Relaxed structures: ScGa5Al2N8

One point defect at a time was put into ScGa5Al2N8: N vacancy (site 1 of 8); N vacancy (site 4 of 8). The perfect cell has 32 atoms. Its lattice was held, and the atoms relaxed.

ScGa5Al2N8 (Cm), relaxed in r2SCAN:
{"group": "Cm", "cell": {"a": 21.389, "b": 3.201, "c": 5.559, "beta": 105.04}, "sites": [["Al", "2a", 0.1235, 0.5, 0.2856], ["Al", "2a", 0.2478, 0.5, 0.084], ["Ga", "2a", 0.0017, 0, 0.3347], ["Ga", "2a", 0.1245, 0, 0.7961], ["Ga", "2a", 0.3746, 0, 0.0444], ["Ga", "2a", 0.3765, 0.5, 0.5398], ["Ga", "2a", 0.4992, 0, 0.8326], ["N", "2a", 0.0936, 0.5, 0.9328], ["N", "2a", 0.0974, 0, 0.4251], ["N", "2a", 0.2139, 0.5, 0.36], ["N", "2a", 0.2193, 0, 0.9065], ["N", "2a", 0.3412, 0.5, 0.1756], ["N", "2a", 0.3485, 0, 0.6814], ["N", "2a", 0.4699, 0, 0.1389], ["N", "2a", 0.4709, 0.5, 0.6343], ["Sc", "2a", 0.2474, 0, 0.5782]]}

ScGa5Al2N8 (Cm), relaxed in PBEsol:
{"group": "Cm", "cell": {"a": 21.384, "b": 3.2, "c": 5.557, "beta": 105.06}, "sites": [["Al", "2a", 0.2521, 0, 0.9161], ["Al", "2a", 0.3766, 0, 0.7139], ["Ga", "2a", 0.0008, 0.5, 0.1675], ["Ga", "2a", 0.1237, 0, 0.4603], ["Ga", "2a", 0.1254, 0.5, 0.9559], ["Ga", "2a", 0.3754, 0.5, 0.2039], ["Ga", "2a", 0.4983, 0.5, 0.6653], ["N", "2a", 0.0292, 0, 0.3657], ["N", "2a", 0.0301, 0.5, 0.8612], ["N", "2a", 0.1518, 0.5, 0.319], ["N", "2a", 0.1586, 0, 0.8245], ["N", "2a", 0.2807, 0.5, 0.0946], ["N", "2a", 0.2858, 0, 0.6384], ["N", "2a", 0.4027, 0.5, 0.5744], ["N", "2a", 0.4063, 0, 0.0676], ["Sc", "2a", 0.2524, 0.5, 0.4215]]}

A neutral N vacancy (site 1 of 8) in ScGa5Al2N8 (Cm), 32-atom cell, spin-polarized, relaxed in r2SCAN:
31
Lattice="0 -6.4017 0 1.4298 3.2009 -5.3725 9.2665 -1.6004 5.3387" pbc="T T T"
Ga 1.194 -1.603 -4.482
N 3.112 -1.601 -4.042
N 3.078 1.6 -4.012
Ga 3.473 -3.199 -2.958
Ga 3.476 -0.003 -2.96
N 5.388 -3.194 -2.535
N 5.391 -0.007 -2.535
Ga 0.491 -3.195 -1.784
Ga 0.5 -0.005 -1.79
N 2.414 -3.183 -1.262
N 2.419 -0.017 -1.265
Sc 5.329 -3.278 -0.435
Sc 5.329 0.078 -0.435
Al 2.722 -4.801 -0.279
Al 2.685 -1.6 -0.226
N 7.38 -3.211 0.057
N 7.38 0.01 0.062
N 4.481 -1.6 0.333
Ga 10.444 0.003 0.867
Ga 7.717 -4.8 1.131
Ga 7.723 -1.603 1.105
N 9.629 -4.796 1.616
N 9.626 -1.605 1.608
Al 4.787 -4.802 2.21
Al 4.735 -1.6 2.195
N 6.585 -1.601 2.71
N 6.624 -4.801 2.762
Ga 7.003 -6.413 3.791
Ga 6.998 -3.19 3.793
N 8.917 -6.408 4.277
N 8.907 -3.195 4.285

A neutral N vacancy (site 1 of 8) in ScGa5Al2N8 (Cm), 32-atom cell, spin-polarized, relaxed in PBEsol:
31
Lattice="0 -6.401 0 1.4285 3.2005 -5.3703 9.2641 -1.6002 5.3381" pbc="T T T"
Ga 1.193 -1.603 -4.479
N 3.11 -1.6 -4.031
N 3.075 1.6 -4.006
Ga 3.471 -3.2 -2.951
Ga 3.474 0 -2.953
N 5.385 -3.193 -2.527
N 5.387 -0.007 -2.528
Ga 0.491 -3.196 -1.783
Ga 0.5 -0.004 -1.787
N 2.414 -3.186 -1.26
N 2.42 -0.015 -1.262
Sc 5.334 -3.27 -0.441
Sc 5.333 0.069 -0.441
Al 2.731 -4.801 -0.267
Al 2.684 -1.601 -0.226
N 7.37 -3.209 0.054
N 7.368 0.009 0.059
N 4.488 -1.601 0.327
Ga 10.44 0.003 0.869
Ga 7.71 -4.799 1.127
Ga 7.719 -1.602 1.104
N 9.623 -4.796 1.616
N 9.621 -1.605 1.609
Al 4.781 -4.802 2.194
Al 4.737 -1.6 2.197
N 6.588 -1.6 2.711
N 6.62 -4.801 2.756
Ga 7.001 -6.41 3.789
Ga 6.996 -3.192 3.791
N 8.914 -6.407 4.278
N 8.905 -3.195 4.286

A neutral N vacancy (site 4 of 8) in ScGa5Al2N8 (Cm), 32-atom cell, relaxed in r2SCAN:
31
Lattice="0 -6.4017 0 1.4298 3.2009 -5.3725 9.2665 -1.6004 5.3387" pbc="T T T"
N 3.069 -1.603 -4.004
N 3.072 1.604 -4.003
Ga 3.451 0 -2.961
Ga 3.477 -3.2 -2.881
N 5.449 -3.201 -2.609
N 5.368 0.001 -2.545
Ga 0.582 -3.203 -1.649
N 2.388 0.001 -1.266
Sc 5.409 -3.202 -0.546
Sc 5.407 0.003 -0.481
Al 2.659 -4.835 -0.208
Al 2.661 -1.565 -0.208
N 7.422 -3.212 0.055
N 7.424 0.01 0.065
N 4.447 -4.777 0.297
N 4.45 -1.624 0.294
Ga 10.438 -3.214 0.889
Ga 10.44 0.013 0.894
Ga 7.772 -4.797 1.141
Ga 7.752 -1.606 1.105
N 9.628 -1.601 1.627
N 9.651 -4.801 1.706
Al 4.735 -4.783 2.153
Al 4.735 -1.618 2.15
N 6.578 -4.791 2.695
N 6.582 -1.611 2.681
Ga 9.738 -1.6 3.562
Ga 6.991 -6.404 3.749
Ga 7.004 -3.2 3.763
N 8.88 -6.418 4.301
N 8.89 -3.186 4.307

A neutral N vacancy (site 4 of 8) in ScGa5Al2N8 (Cm), 32-atom cell, relaxed in PBEsol:
31
Lattice="0 -6.401 0 1.4285 3.2005 -5.3703 9.2641 -1.6002 5.3381" pbc="T T T"
N 3.067 -1.602 -3.997
N 3.07 1.603 -3.997
Ga 3.451 0 -2.956
Ga 3.462 -3.199 -2.876
N 5.432 -3.201 -2.594
N 5.364 0.001 -2.536
Ga 0.475 0 -1.778
Ga 0.592 -3.202 -1.657
N 2.388 0.001 -1.269
Sc 5.416 -3.202 -0.537
Sc 5.404 0.002 -0.48
Al 2.656 -4.827 -0.212
Al 2.657 -1.574 -0.213
N 7.418 -3.212 0.056
N 7.414 0.01 0.063
N 4.452 -4.776 0.292
N 4.455 -1.625 0.289
Ga 10.435 -3.211 0.888
Ga 10.438 0.01 0.892
Ga 7.767 -4.798 1.141
Ga 7.745 -1.604 1.105
N 9.623 -1.6 1.626
N 9.649 -4.801 1.701
Al 4.73 -4.784 2.156
Al 4.73 -1.616 2.153
N 6.578 -4.792 2.697
N 6.581 -1.609 2.684
Ga 6.992 -6.402 3.749
Ga 7.003 -3.2 3.762
N 8.886 -6.413 4.298
N 8.893 -3.189 4.304
